Relaxed structures: KAu3S2

In KAu3S2, every K atom was replaced by Na or Tl. Each began in the structure of KAu3S2, and the atoms and the lattice relaxed within its symmetry.

NaAu3S2 (C2/m), unstable to distortion according to a learned potential, relaxed in r2SCAN (VASP):
{"group": "C2/m", "cell": {"a": 16.99, "b": 4.408, "c": 8.309, "beta": 115.96}, "sites": [["Au", "4i", 0.0223, 0, 0.3512], ["Au", "4i", 0.1368, 0.5, 0.25], ["Au", "4i", 0.1941, 0.5, 0.6508], ["Na", "4i", 0.1427, 0, 0.9837], ["S", "4i", 0.0004, 0.5, 0.2481], ["S", "4i", 0.2271, 0, 0.7518]]}

TlAu3S2 (C2/m), unstable to distortion according to a learned potential, relaxed in r2SCAN (VASP):
{"group": "C2/m", "cell": {"a": 17.44, "b": 4.45, "c": 8.291, "beta": 107.89}, "sites": [["Au", "4i", 0.0235, 0, 0.348], ["Au", "4i", 0.1528, 0.5, 0.2656], ["Au", "4i", 0.1897, 0.5, 0.6458], ["S", "4i", 0.019, 0.5, 0.2617], ["S", "4i", 0.2129, 0, 0.7287], ["Tl", "4i", 0.1217, 0, 0.992]]}

TlAu3S2 (C2/m), unstable to distortion according to a learned potential, relaxed in PBE (VASP):
{"group": "C2/m", "cell": {"a": 18.251, "b": 4.467, "c": 8.349, "beta": 106.82}, "sites": [["Au", "4i", 0.0255, 0, 0.3482], ["Au", "4i", 0.1525, 0.5, 0.2637], ["Au", "4i", 0.1989, 0.5, 0.6486], ["S", "4i", 0.0245, 0.5, 0.2629], ["S", "4i", 0.2188, 0, 0.7338], ["Tl", "4i", 0.1204, 0, 0.9826]]}

TlAu3S2 (C2/m), held on the lattice of KAu3S2, relaxed in r2SCAN (VASP):
{"group": "C2/m", "cell": {"a": 18.116, "b": 4.417, "c": 8.722, "beta": 115.14}, "sites": [["Au", "4i", 0.0293, 0, 0.3659], ["Au", "4i", 0.1452, 0.5, 0.2679], ["Au", "4i", 0.1962, 0.5, 0.65], ["S", "4i", 0.0186, 0.5, 0.2742], ["S", "4i", 0.2268, 0, 0.7375], ["Tl", "4i", 0.1306, 0, 0.9812]]}

TlAu3S2 (C2/m), held on the lattice of KAu3S2, relaxed in PBE (VASP) (doubtful: it relaxed to a cell whose proportions differ from the given one's by over 8%):
{"group": "C2/m", "cell": {"a": 19.412, "b": 4.448, "c": 8.635, "beta": 114.59}, "sites": [["Au", "4i", 0.0305, 0, 0.3654], ["Au", "4i", 0.1431, 0.5, 0.2676], ["Au", "4i", 0.2112, 0.5, 0.657], ["S", "4i", 0.0251, 0.5, 0.2772], ["S", "4i", 0.2383, 0, 0.7466], ["Tl", "4i", 0.1299, 0, 0.969]]}
